Crystal record: NbCo3Al2 (P4/mmm)

The starting structure is a calculated one from the Alexandria database (agm005790372).

Method
We optimised the atoms and lattice with plane-wave r2SCAN in our DFT code, keeping the symmetry. We then ran the hybrid HSE06 (our DFT code) on the result. For comparison we relaxed it with PBEsol (our DFT code) and the machine-learned potential MACE-MPA-0.

Computing times, on virtual CPUs of a shared AMD EPYC server
Method | k-points | One run
r2SCAN (our DFT code) | 14×14×4 | 48 s on 1 CPU
r2SCAN (VASP) | 14×14×4 | not given
PBEsol (our DFT code) | 14×14×4 | 28 s on 1 CPU
v2-sregTM (VASP) | 14×14×4 | not given
r2SCAN+rVV10 (our DFT code) | 14×14×4 | 91 s on 1 CPU
HSE06 (our DFT code) | 13×13×4 | 37 s on 6 CPUs
MACE-MPA-0 | n/a | under 1 s on 1 CPU
One run is the wall time to compute the 6-atom cell from scratch, at fixed geometry with those k-points, plus any analysis of its bands, orbitals and charges, which differs between methods.

The properties listed below are for a state with no moment on Co. HSE06 tends to make a metal's bands too wide and its moments too large, so a GGA is often nearer to measurement. The density of states is a broadened average over interpolated bands, and can be 20% or more from the value at the Fermi level itself.

Structure
The crystal is tetragonal (P4/mmm). Its primitive cell in POSCAR format:
NbCo3Al2
1.0
2.7821 0 0
0 2.7821 0
0 0 9.4005
Al Co Nb
2 3 1
Direct
0 0 0.3453
0 0 0.6547
0.5 0.5 0.5
0.5 0.5 0.1933
0.5 0.5 0.8067
0 0 0

Properties
Formation energy (eV/atom): r2SCAN gives −0.369, PBEsol gives −0.464, MACE-MPA-0 gives −0.430
Volume per atom (Å³): r2SCAN gives 12.13, PBEsol gives 12.04, MACE-MPA-0 gives 12.59
Bulk modulus (GPa): PBEsol gives 206, MACE-MPA-0 gives 189
Density of states at E_F (states/eV per atom): r2SCAN gives 0.45, HSE06 gives 0.35, PBEsol gives 0.52
Shear modulus (GPa): PBEsol gives 113, MACE-MPA-0 gives 93
Debye temperature from elasticity (K): PBEsol gives 564, MACE-MPA-0 gives 516
Highest phonon at Γ (cm⁻¹): PBEsol gives 386, MACE-MPA-0 gives 346

It has no band gap in r2SCAN, and the states at the Fermi level are mainly Co d and Nb d. It has none in HSE06 either.

Stability
At 0 K, PBEsol finds no imaginary vibration at the zone centre.